Relaxed structures: Pd8AuSn2

Films of Pd8AuSn2 with (001) faces were cut to different thicknesses. Each has the bulk's composition, and bare surfaces. Indices refer to the conventional cell of the ordered crystal (Immm). The in-plane lattice was held at the bulk's, and all atoms relaxed.

Pd8AuSn2 (Immm), relaxed in PBEsol:
{"group": "Immm", "cell": {"a": 4.135, "b": 7.211, "c": 11.962}, "sites": [["Au", "2b", 0, 0.5, 0.5], ["Pd", "4g", 0, 0.2881, 0], ["Pd", "4i", 0, 0, 0.1541], ["Pd", "8l", 0, 0.2304, 0.3409], ["Sn", "4j", 0, 0.5, 0.1842]]}

The (001) surface of Pd8AuSn2 (Immm), 6.0 Å film, relaxed in r2SCAN:
11
Lattice="7.2595 0 0 0 4.1673 0 0 0 17.4068" pbc="T T F"
Sn 0 2.084 6.536
Pd 3.63 2.084 6.843
Pd 1.571 0 6.881
Pd 5.688 0 6.881
Au 3.63 0 8.703
Pd 1.562 2.084 8.703
Pd 5.698 2.084 8.703
Pd 1.571 0 10.526
Pd 5.688 0 10.526
Pd 3.63 2.084 10.564
Sn 0 2.084 10.871

The (001) surface of Pd8AuSn2 (Immm), 6.0 Å film, relaxed in PBEsol:
11
Lattice="7.2114 0 0 0 4.1354 0 0 0 17.4068" pbc="T T F"
Sn 0 2.068 6.517
Pd 1.57 0 6.917
Pd 5.641 0 6.917
Pd 3.606 2.068 6.867
Au 3.606 0 8.703
Pd 1.543 2.068 8.703
Pd 5.668 2.068 8.703
Pd 1.57 0 10.49
Pd 5.641 0 10.49
Pd 3.606 2.068 10.539
Sn 0 2.068 10.89

The (001) surface of Pd8AuSn2 (Immm), 12.0 Å film, relaxed in r2SCAN:
22
Lattice="7.2595 0 0 0 4.1673 0 0 0 23.388" pbc="T T F"
Sn 0 2.084 6.528
Pd 1.556 0 6.849
Pd 5.703 0 6.849
Pd 3.63 2.084 6.827
Au 3.63 0 8.63
Pd 1.555 2.084 8.703
Pd 5.704 2.084 8.703
Pd 1.69 0 10.605
Pd 5.569 0 10.605
Pd 3.63 2.084 10.558
Sn 0 2.084 10.888
Sn 3.63 0 12.5
Pd 0 0 12.83
Pd 1.94 2.084 12.783
Pd 5.32 2.084 12.783
Pd 2.075 0 14.685
Pd 5.185 0 14.685
Au 0 2.084 14.758
Pd 2.073 2.084 16.539
Pd 5.186 2.084 16.539
Pd 0 0 16.561
Sn 3.63 0 16.86

The (001) surface of Pd8AuSn2 (Immm), 12.0 Å film, relaxed in PBEsol:
22
Lattice="7.2114 0 0 0 4.1354 0 0 0 23.388" pbc="T T F"
Sn 0 2.068 6.551
Pd 1.56 0 6.896
Pd 5.652 0 6.896
Pd 3.606 2.068 6.869
Au 3.606 0 8.664
Pd 1.558 2.068 8.721
Pd 5.654 2.068 8.721
Pd 1.683 0 10.611
Pd 5.529 0 10.611
Pd 3.606 2.068 10.571
Sn 0 2.068 10.884
Sn 3.606 0 12.504
Pd 0 0 12.817
Pd 1.923 2.068 12.777
Pd 5.288 2.068 12.777
Pd 2.048 0 14.667
Pd 5.163 0 14.667
Au 0 2.068 14.724
Pd 0 0 16.519
Pd 2.046 2.068 16.492
Pd 5.166 2.068 16.492
Sn 3.606 0 16.837

The (001) surface of Pd8AuSn2 (Immm), 17.9 Å film, relaxed in r2SCAN:
33
Lattice="7.2595 0 0 0 4.1673 0 0 0 29.3691" pbc="T T F"
Sn 0 2.084 6.494
Pd 1.557 0 6.815
Pd 5.703 0 6.815
Pd 3.63 2.084 6.806
Au 3.63 0 8.602
Pd 1.549 2.084 8.676
Pd 5.71 2.084 8.676
Pd 3.63 2.084 10.527
Pd 1.686 0 10.578
Pd 5.574 0 10.578
Sn 0 2.084 10.869
Sn 3.63 0 12.47
Pd 0 0 12.816
Pd 1.954 2.084 12.761
Pd 5.305 2.084 12.761
Pd 2.1 0 14.685
Pd 5.159 0 14.685
Au 0 2.084 14.685
Pd 0 0 16.553
Pd 1.954 2.084 16.608
Pd 5.305 2.084 16.608
Sn 3.63 0 16.899
Sn 0 2.084 18.5
Pd 1.686 0 18.791
Pd 5.574 0 18.791
Pd 3.63 2.084 18.842
Pd 1.549 2.084 20.693
Pd 5.71 2.084 20.693
Au 3.63 0 20.767
Pd 1.557 0 22.554
Pd 5.703 0 22.554
Pd 3.63 2.084 22.563
Sn 0 2.084 22.875

The (001) surface of Pd8AuSn2 (Immm), 17.9 Å film, relaxed in PBEsol:
33
Lattice="7.2114 0 0 0 4.1354 0 0 0 29.3691" pbc="T T F"
Sn 0 2.068 6.542
Pd 1.559 0 6.887
Pd 5.652 0 6.887
Pd 3.606 2.068 6.869
Au 3.606 0 8.66
Pd 1.555 2.068 8.717
Pd 5.656 2.068 8.717
Pd 1.676 0 10.607
Pd 5.535 0 10.607
Pd 3.606 2.068 10.565
Sn 0 2.068 10.887
Sn 3.606 0 12.493
Pd 0 0 12.83
Pd 1.935 2.068 12.779
Pd 5.276 2.068 12.779
Pd 2.071 0 14.685
Pd 5.14 0 14.685
Au 0 2.068 14.685
Pd 0 0 16.539
Pd 1.935 2.068 16.59
Pd 5.276 2.068 16.59
Sn 3.606 0 16.876
Sn 0 2.068 18.482
Pd 1.676 0 18.762
Pd 5.535 0 18.762
Pd 3.606 2.068 18.804
Au 3.606 0 20.709
Pd 1.555 2.068 20.652
Pd 5.656 2.068 20.652
Pd 1.559 0 22.482
Pd 5.652 0 22.482
Pd 3.606 2.068 22.5
Sn 0 2.068 22.827
